Relaxed structures: Pt3Si

Films of Pt3Si with (010) faces were cut to different thicknesses. Each has the bulk's composition, and bare surfaces. The in-plane lattice was held at the bulk's, and all atoms relaxed.

The (010) surface of Pt3Si (C2/m), 3.9 Å film, relaxed in r2SCAN:
8
Lattice="5.6271 -0.043 0 -0.1116 5.3881 0 0 0 16.5513" pbc="T T F"
Pt -0.056 2.694 6.675
Pt 2.758 2.673 6.876
Pt 4.378 0.696 8.276
Si 1.207 1.513 8.276
Si 4.309 3.832 8.276
Pt 1.138 4.649 8.276
Pt 2.758 2.673 9.675
Pt -0.056 2.694 9.876

The (010) surface of Pt3Si (C2/m), 3.9 Å film, relaxed in PBEsol:
8
Lattice="5.5863 -0.0002 0 -0.0699 5.3783 0 0 0 16.5513" pbc="T T F"
Pt -0.035 2.689 6.698
Pt 2.758 2.689 6.867
Pt 4.354 0.763 8.276
Si 1.255 1.493 8.276
Si 4.261 3.885 8.276
Pt 1.162 4.615 8.276
Pt 2.758 2.689 9.684
Pt -0.035 2.689 9.853

The (010) surface of Pt3Si (C2/m), 7.8 Å film, relaxed in r2SCAN:
16
Lattice="5.6271 -0.043 0 -0.1116 5.3881 0 0 0 20.4392" pbc="T T F"
Pt -0.056 2.694 6.632
Pt 2.758 2.673 6.909
Pt 4.393 0.706 8.235
Si 1.169 1.54 8.245
Si 4.346 3.805 8.245
Pt 1.122 4.639 8.235
Pt 2.758 2.673 9.741
Pt -0.056 2.694 10.044
Pt 2.814 -0.021 10.396
Pt 0 0 10.698
Si 1.588 1.133 12.194
Pt 3.991 1.924 12.204
Pt 1.524 3.422 12.204
Si 3.927 4.213 12.194
Pt 0 0 13.531
Pt 2.814 -0.021 13.808

The (010) surface of Pt3Si (C2/m), 7.8 Å film, relaxed in PBEsol:
16
Lattice="5.5863 -0.0002 0 -0.0699 5.3783 0 0 0 20.4392" pbc="T T F"
Pt -0.035 2.689 6.672
Pt 2.758 2.689 6.919
Pt 4.378 0.786 8.254
Si 1.21 1.512 8.267
Si 4.306 3.866 8.267
Pt 1.139 4.592 8.254
Pt 2.758 2.689 9.76
Pt -0.035 2.689 10.072
Pt 2.793 0 10.367
Pt 0 0 10.679
Si 1.548 1.177 12.172
Pt 3.967 1.903 12.185
Pt 1.55 3.475 12.185
Si 3.968 4.201 12.172
Pt 0 0 13.52
Pt 2.793 0 13.767

The (010) surface of Pt3Si (C2/m), 11.7 Å film, relaxed in r2SCAN:
24
Lattice="5.6271 -0.043 0 -0.1116 5.3881 0 0 0 24.3271" pbc="T T F"
Pt -0.056 2.694 6.594
Pt 2.758 2.673 6.837
Pt 4.4 0.71 8.236
Si 1.187 1.542 8.192
Si 4.328 3.803 8.192
Pt 1.116 4.635 8.236
Pt 2.758 2.673 9.69
Pt -0.056 2.694 10.006
Pt 2.814 -0.021 10.387
Pt 0 0 10.725
Si 1.604 1.104 12.164
Pt 3.99 1.91 12.164
Pt 1.526 3.436 12.164
Si 3.912 4.241 12.164
Pt 0 0 13.602
Pt 2.814 -0.021 13.94
Pt -0.056 2.694 14.322
Pt 2.758 2.673 14.637
Pt 4.4 0.71 16.092
Si 1.187 1.542 16.135
Si 4.328 3.803 16.135
Pt 1.116 4.635 16.092
Pt 2.758 2.673 17.49
Pt -0.056 2.694 17.733

The (010) surface of Pt3Si (C2/m), 11.7 Å film, relaxed in PBEsol:
24
Lattice="5.5863 -0.0002 0 -0.0699 5.3783 0 0 0 24.3271" pbc="T T F"
Pt -0.035 2.689 6.659
Pt 2.758 2.689 6.88
Si 1.224 1.513 8.238
Si 4.293 3.865 8.238
Pt 4.378 0.79 8.272
Pt 1.139 4.588 8.272
Pt 2.758 2.689 9.739
Pt -0.035 2.689 10.055
Pt 2.793 0 10.379
Pt 0 0 10.719
Si 1.571 1.154 12.164
Pt 3.967 1.876 12.164
Pt 1.55 3.502 12.164
Si 3.946 4.224 12.164
Pt 0 0 13.608
Pt 2.793 0 13.948
Pt -0.035 2.689 14.273
Pt 2.758 2.689 14.588
Pt 4.378 0.79 16.055
Si 1.224 1.513 16.089
Si 4.293 3.865 16.089
Pt 1.139 4.588 16.055
Pt 2.758 2.689 17.447
Pt -0.035 2.689 17.668
